Relaxed structures: MgCu2GeTe4

Biaxial strain was applied to MgCu2GeTe4 in the (001) plane. Positive strain is tensile. Indices refer to the conventional cell of the ordered crystal (I-42m). The atoms and the rest of the lattice relaxed, so that the only stress is the imposed one.

MgCu2GeTe4 (I-42m), relaxed in PBEsol+D3(BJ) (VASP):
{"group": "I-42m", "cell": {"a": 6.067, "c": 11.687}, "sites": [["Cu", "4d", 0, 0.5, 0.25], ["Ge", "2b", 0, 0, 0.5], ["Mg", "2a", 0, 0, 0], ["Te", "8i", 0.2388, 0.2388, 0.6379]]}

MgCu2GeTe4 (I-42m), +1.5% biaxial strain in the (001) plane, relaxed in r2SCAN (our DFT code):
{"group": "I-42m", "cell": {"a": 6.26, "c": 11.746}, "sites": [["Cu", "4d", 0, 0.5, 0.25], ["Ge", "2b", 0, 0, 0.5], ["Mg", "2a", 0, 0, 0], ["Te", "8i", 0.2371, 0.2371, 0.6366]]}

MgCu2GeTe4 (I-42m), +1.5% biaxial strain in the (001) plane, relaxed in PBEsol (our DFT code):
{"group": "I-42m", "cell": {"a": 6.226, "c": 11.611}, "sites": [["Cu", "4d", 0, 0.5, 0.25], ["Ge", "2b", 0, 0, 0.5], ["Mg", "2a", 0, 0, 0], ["Te", "8i", 0.2374, 0.2374, 0.6387]]}

MgCu2GeTe4 (I-42m), +1.5% biaxial strain in the (001) plane, relaxed in PBEsol+D3(BJ) (VASP):
{"group": "I-42m", "cell": {"a": 6.158, "c": 11.442}, "sites": [["Cu", "4d", 0, 0.5, 0.25], ["Ge", "2b", 0, 0, 0.5], ["Mg", "2a", 0, 0, 0], ["Te", "8i", 0.2382, 0.2382, 0.6385]]}

MgCu2GeTe4 (I-42m), +1.5% biaxial strain in the (001) plane, relaxed in HSE06 (VASP):
{"group": "I-42m", "cell": {"a": 6.273, "c": 11.765}, "sites": [["Cu", "4d", 0, 0.5, 0.25], ["Ge", "2b", 0, 0, 0.5], ["Mg", "2a", 0, 0, 0], ["Te", "8i", 0.2354, 0.2354, 0.6345]]}

MgCu2GeTe4 (I-42m), +3% biaxial strain in the (001) plane, relaxed in r2SCAN (our DFT code):
{"group": "I-42m", "cell": {"a": 6.353, "c": 11.523}, "sites": [["Cu", "4d", 0, 0.5, 0.25], ["Ge", "2b", 0, 0, 0.5], ["Mg", "2a", 0, 0, 0], ["Te", "8i", 0.2365, 0.2365, 0.6372]]}

MgCu2GeTe4 (I-42m), +3% biaxial strain in the (001) plane, relaxed in PBEsol (our DFT code):
{"group": "I-42m", "cell": {"a": 6.318, "c": 11.377}, "sites": [["Cu", "4d", 0, 0.5, 0.25], ["Ge", "2b", 0, 0, 0.5], ["Mg", "2a", 0, 0, 0], ["Te", "8i", 0.2369, 0.2369, 0.6394]]}

MgCu2GeTe4 (I-42m), +3% biaxial strain in the (001) plane, relaxed in PBEsol+D3(BJ) (VASP):
{"group": "I-42m", "cell": {"a": 6.249, "c": 11.19}, "sites": [["Cu", "4d", 0, 0.5, 0.25], ["Ge", "2b", 0, 0, 0.5], ["Mg", "2a", 0, 0, 0], ["Te", "8i", 0.2376, 0.2376, 0.6392]]}

MgCu2GeTe4 (I-42m), +3% biaxial strain in the (001) plane, relaxed in HSE06 (VASP):
{"group": "I-42m", "cell": {"a": 6.366, "c": 11.544}, "sites": [["Cu", "4d", 0, 0.5, 0.25], ["Ge", "2b", 0, 0, 0.5], ["Mg", "2a", 0, 0, 0], ["Te", "8i", 0.2347, 0.2347, 0.6351]]}

MgCu2GeTe4 (I-42m), +4.5% biaxial strain in the (001) plane, relaxed in r2SCAN (our DFT code):
{"group": "I-42m", "cell": {"a": 6.445, "c": 11.295}, "sites": [["Cu", "4d", 0, 0.5, 0.25], ["Ge", "2b", 0, 0, 0.5], ["Mg", "2a", 0, 0, 0], ["Te", "8i", 0.2359, 0.2359, 0.6378]]}

MgCu2GeTe4 (I-42m), +4.5% biaxial strain in the (001) plane, relaxed in PBEsol (our DFT code):
{"group": "I-42m", "cell": {"a": 6.41, "c": 11.135}, "sites": [["Cu", "4d", 0, 0.5, 0.25], ["Ge", "2b", 0, 0, 0.5], ["Mg", "2a", 0, 0, 0], ["Te", "8i", 0.2363, 0.2363, 0.6401]]}

MgCu2GeTe4 (I-42m), +4.5% biaxial strain in the (001) plane, relaxed in PBEsol+D3(BJ) (VASP):
{"group": "I-42m", "cell": {"a": 6.34, "c": 10.929}, "sites": [["Cu", "4d", 0, 0.5, 0.25], ["Ge", "2b", 0, 0, 0.5], ["Mg", "2a", 0, 0, 0], ["Te", "8i", 0.2371, 0.2371, 0.64]]}

MgCu2GeTe4 (I-42m), +4.5% biaxial strain in the (001) plane, relaxed in HSE06 (VASP):
{"group": "I-42m", "cell": {"a": 6.458, "c": 11.334}, "sites": [["Cu", "4d", 0, 0.5, 0.25], ["Ge", "2b", 0, 0, 0.5], ["Mg", "2a", 0, 0, 0], ["Te", "8i", 0.2339, 0.2339, 0.6357]]}

MgCu2GeTe4 (I-42m), +4.5% biaxial strain in the (001) plane, other dimensions held, relaxed in r2SCAN (our DFT code):
{"group": "I-42m", "cell": {"a": 6.445, "c": 11.965}, "sites": [["Cu", "4d", 0, 0.5, 0.25], ["Ge", "2b", 0, 0, 0.5], ["Mg", "2a", 0, 0, 0], ["Te", "8i", 0.2355, 0.2355, 0.6366]]}

MgCu2GeTe4 (I-42m), +4.5% biaxial strain in the (001) plane, other dimensions held, relaxed in PBEsol (our DFT code):
{"group": "I-42m", "cell": {"a": 6.41, "c": 11.842}, "sites": [["Cu", "4d", 0, 0.5, 0.25], ["Ge", "2b", 0, 0, 0.5], ["Mg", "2a", 0, 0, 0], ["Te", "8i", 0.236, 0.236, 0.6391]]}

MgCu2GeTe4 (I-42m), +4.5% biaxial strain in the (001) plane, other dimensions held, relaxed in PBEsol+D3(BJ) (VASP):
{"group": "I-42m", "cell": {"a": 6.34, "c": 11.688}, "sites": [["Cu", "4d", 0, 0.5, 0.25], ["Ge", "2b", 0, 0, 0.5], ["Mg", "2a", 0, 0, 0], ["Te", "8i", 0.2369, 0.2369, 0.6389]]}

MgCu2GeTe4 (I-42m), +4.5% biaxial strain in the (001) plane, other dimensions held, relaxed in HSE06 (VASP):
{"group": "I-42m", "cell": {"a": 6.458, "c": 11.984}, "sites": [["Cu", "4d", 0, 0.5, 0.25], ["Ge", "2b", 0, 0, 0.5], ["Mg", "2a", 0, 0, 0], ["Te", "8i", 0.2333, 0.2333, 0.6338]]}
